Ta5VCr2 (I4/mmm)

This crystal was modelled from V3Cr (P4/mmm) by replacing 83.3% of the V by Ta in an ordered pattern.

Structure relaxed by PBEsol in a DFT program. Relaxed separately: the hybrid HSE06, the machine-learned potential MACE-MPA-0 and r2SCAN.

Computing times, on virtual CPUs of a shared AMD EPYC server
Method | k-points | One run
PBEsol | 9×9×9 | 50 s on 1 CPU
r2SCAN | 9×9×9 | 40 s on 1 CPU
HSE06 | 7×7×7 | 54 s on 6 CPUs
MACE-MPA-0 | n/a | under 1 s on 1 CPU
One run is the wall time to compute the 8-atom cell from scratch, at fixed geometry with those k-points, plus any analysis of its bands, orbitals and charges, which differs between methods.

The properties listed below are for a state with no moment on Cr. HSE06 tends to make a metal's bands too wide and its moments too large, so a GGA is often nearer to measurement. The density of states is a broadened average over interpolated bands, and can be 20% or more from the value at the Fermi level itself.

The crystal is tetragonal, I4/mmm (No. 139), with a = 4.413 Å, c = 12.717 Å. Its sites are Ta 2a (0, 0, 0), 8g (0, 1/2, 0.1318); V 2b (0, 0, 1/2); Cr 4e (0, 0, 0.2501).

Property | PBEsol | HSE06 | MACE-MPA-0 | r2SCAN
Formation energy (eV/atom) | 0.036 | 0.251 | 0.031 | 0.094
Volume per atom (Å³) | 15.48 | 15.85 | 16.02 | 15.83
Bulk modulus (GPa) | 216 | 212 | 216 | 209
Density of states within 0.4 eV of E_F (states/eV per atom) | 1.26 | 0.92 | n/a | 1.23
Shear modulus (GPa) | 45 | 30 | 67 | 32
Debye temperature from elasticity (K) | 240 | 197 | 293 | 206

It has no band gap in PBEsol, and the states at the Fermi level are mainly Ta d and Cr d. It has none in HSE06 either.

At 0 K, PBEsol finds no imaginary vibration at the zone centre, though HSE06 finds it unstable, with imaginary vibration at the zone centre (down to 91i cm⁻¹). In PBEsol it is unstable against its elements.